CaZn3Te4 (Amm2)

This crystal was derived from MgZn3O4 (Amm2; itself made from ZnO by substitution) by replacing Mg by Ca, then replacing O by Te.

We optimised the atoms and lattice with plane-wave PBE in VASP, keeping the symmetry. We then ran the hybrid HSE06@PBE (GPAW) and mBJ (VASP) on the result. For comparison we relaxed it with the machine-learned potential MACE-MPA-0.

Computing times, on virtual CPUs of a shared server
Method | k-points | One run
PBE (VASP) | 6×4×4 | not given
mBJ (VASP) | 6×4×4 | not given
HSE06@PBE (GPAW) | 4×2×2 | 9.4 min on 4 CPUs
MACE-MPA-0 | n/a | under 1 s on 1 CPU
One run is the wall time to compute the 8-atom cell from scratch, at fixed geometry with those k-points, plus any analysis of its bands, orbitals and charges, which differs between methods.

Spin-orbit coupling is left out of the properties listed below, though the crystal holds Te.

The crystal is orthorhombic (Amm2). Its primitive cell in extended XYZ format, in Å:
8
Lattice="4.4934 0 0 0 5.4812 5.6506 0 -5.4812 5.6506" pbc="T T T"
Te 2.247 3.332 5.881
Te 2.247 -3.332 5.881
Te 0 0 7.439
Te 0 0 3.51
Ca 2.247 0 9.376
Zn 2.247 0 1.98
Zn 0 1.879 5.569
Zn 0 -1.879 5.569

Ca has 4 Te at 2.97 to 3.04 Å; Zn has 4 Te at 2.65 to 2.79 Å.

Band gap (eV): PBE gives 1.08, HSE06@PBE gives 1.81, mBJ gives 2.22
Formation energy (eV/atom): PBE gives −0.606, MACE-MPA-0 gives −0.638
Volume per atom (Å³): PBE gives 34.79, MACE-MPA-0 gives 35.01
Harmonic-mean electron mass (m_e): PBE gives 0.116, mBJ gives 0.221
Highest TO phonon at Γ (cm⁻¹): PBE gives 223, MACE-MPA-0 gives 215

In PBE the gap is direct; the valence edge is mainly Te p; the conduction edge is mainly Zn s and Te s.

At 0 K, PBE finds a vibration that is very soft or unstable.